Relaxed structures: ZrTaNb2N4

Hydrostatic pressure was applied to ZrTaNb2N4. The atoms and the lattice relaxed at each pressure.

ZrTaNb2N4 (R-3m), at 4 GPa, relaxed in PBEsol (Quantum ESPRESSO):
{"group": "R-3m", "cell": {"a": 3.113, "c": 30.471}, "sites": [["N", "6c", 0, 0, 0.1274], ["N", "6c", 0, 0, 0.377], ["Nb", "6c", 0, 0, 0.2487], ["Ta", "3b", 0, 0, 0.5], ["Zr", "3a", 0, 0, 0]]}

ZrTaNb2N4 (R-3m), at 8 GPa, relaxed in PBEsol (Quantum ESPRESSO):
{"group": "R-3m", "cell": {"a": 3.101, "c": 30.357}, "sites": [["N", "6c", 0, 0, 0.1273], ["N", "6c", 0, 0, 0.377], ["Nb", "6c", 0, 0, 0.2487], ["Ta", "3b", 0, 0, 0.5], ["Zr", "3a", 0, 0, 0]]}

ZrTaNb2N4 (R-3m), at 12 GPa, relaxed in PBEsol (Quantum ESPRESSO):
{"group": "R-3m", "cell": {"a": 3.089, "c": 30.248}, "sites": [["N", "6c", 0, 0, 0.1272], ["N", "6c", 0, 0, 0.377], ["Nb", "6c", 0, 0, 0.2488], ["Ta", "3b", 0, 0, 0.5], ["Zr", "3a", 0, 0, 0]]}
